Tetragonal Ag5SnSb from first principles

This crystal was modelled from Pt5SnSb (P4/mmm) by replacing Pt by Ag.

Structure relaxed by r2SCAN in a DFT program. Relaxed separately: the hybrid HSE06, PBEsol and the machine-learned potential PET-OMat-S.

Computing times, on virtual CPUs of a shared AMD EPYC server
Method | k-points | One run
r2SCAN | 9×9×5 | 43 s on 1 CPU
PBEsol | 9×9×5 | 32 s on 1 CPU
r2SCAN+SOC | 9×9×5 | 61 s on 2 CPUs
HSE06 | 7×7×4 | 38 s on 6 CPUs
PET-OMat-S | n/a | under 1 s on 1 CPU
One run is the wall time to compute the 7-atom cell from scratch, at fixed geometry with those k-points, plus any analysis of its bands, orbitals and charges, which differs between methods.

HSE06 tends to make a metal's bands too wide and its moments too large, so a GGA is often nearer to measurement. The density of states is a broadened average over interpolated bands, and can be 20% or more from the value at the Fermi level itself.

data_Ag5SnSb
_symmetry_space_group_name_H-M 'P4/mmm'
_symmetry_Int_Tables_number 123
_cell_length_a 4.505
_cell_length_b 4.505
_cell_length_c 7.19
_cell_angle_alpha 90
_cell_angle_beta 90
_cell_angle_gamma 90
loop_
_atom_site_label
_atom_site_fract_x
_atom_site_fract_y
_atom_site_fract_z
Sn1 0.5 0.5 0
Sb1 0 0 0.5
Ag1 0 0 0
Ag2 0 0.5 0.2611

Formation energy (eV/atom): r2SCAN gives 0.083, HSE06 gives 0.041, PBEsol gives 0.052, PET-OMat-S gives 0.042
Volume per atom (Å³): r2SCAN gives 20.84, HSE06 gives 21.11, PBEsol gives 20.09, PET-OMat-S gives 21.42
Bulk modulus (GPa): HSE06 gives 70, PET-OMat-S gives 68
Density of states at E_F (states/eV per atom): r2SCAN gives 0.28, HSE06 gives 0.28, PBEsol gives 0.28
Highest phonon at Γ (cm⁻¹): HSE06 gives 153, PBEsol gives 159, PET-OMat-S gives 136

It has no band gap in r2SCAN, and the states at the Fermi level are mainly Sb p and Sn p. It has none in HSE06 either.

At 0 K, PBEsol finds an imaginary vibration in a supercell of 126 atoms, which may only come from too few k-points. In r2SCAN it is unstable against its elements.